Tetragonal KAuSi2 from first principles

KAuSi2 was built from KAuC2 (P4/mmm) by replacing C by Si.

Method
HSE06: hybrid DFT (our DFT code), gave the structure
G0W0@HSE06: many-body GW (VASP), at the HSE06 geometry
r2SCAN: meta-GGA DFT (our DFT code), relaxed for itself
SevenNet-0: machine-learned potential, relaxed for itself

Computing times, on virtual CPUs of a shared AMD EPYC server
Method | k-points | One run
HSE06 (our DFT code) | 6×6×5 | 42 s on 2 CPUs
HSE06 (VASP) | 4×4×3 | not given
r2SCAN (our DFT code) | 6×6×5 | 23 s on 1 CPU
rSCAN (Quantum ESPRESSO) | 6×6×5 | not given
G0W0@HSE06 (VASP) | 3×3×2 | not given
evGW@r2SCAN (VASP) | 3×3×2 | not given
SevenNet-0 | n/a | under 1 s on 1 CPU
One run is the wall time to compute the 4-atom cell from scratch, at fixed geometry with those k-points, plus any analysis of its bands, orbitals and charges, which differs between methods. Semilocal runs correct the energies, forces and stresses of HSE06 (VASP) for a coarse k-mesh, and a single run's time leaves them out.

A machine-learned potential finds that this structure, once disturbed, distorts and gains at least 396 meV per atom. The G0W0@HSE06 k-mesh misses a band edge, which was reached by a step of 0.30 eV along the r2SCAN bands.

Structure
{"space_group": "P4/mmm (No. 123)", "abc_angstrom": [5.049, 5.049, 6.709], "angles": [90, 90, 90], "sites": [["Si", "2h", 0.5, 0.5, 0.1532], ["K", "1a", 0, 0, 0], ["Au", "1d", 0.5, 0.5, 0.5]]}

K has 8 Si at 3.71 Å.

Stability
At 0 K, PBEsol in the program VASP finds it unstable against strain. In HSE06 it is unstable against its elements.

Properties
Property | Method and value
Band gap (eV) | HSE06 gives 0.81, G0W0@HSE06 gives 1.53, r2SCAN gives 0.36
Formation energy (eV/atom) | HSE06 gives 0.401, r2SCAN gives 0.385, SevenNet-0 gives 0.489
Volume per atom (Å³) | HSE06 gives 42.75, r2SCAN gives 41.71, SevenNet-0 gives 39.44
Harmonic-mean electron mass (m_e) | r2SCAN gives 0.386
Harmonic-mean hole mass (m_e) | r2SCAN gives 0.50
Highest TO phonon at Γ (cm⁻¹) | SevenNet-0 gives 718

In HSE06 the gap is indirect. evGW@r2SCAN tends to overestimate gaps. The self-consistent evGW@r2SCAN in the program VASP gives a band gap of 1.66 eV.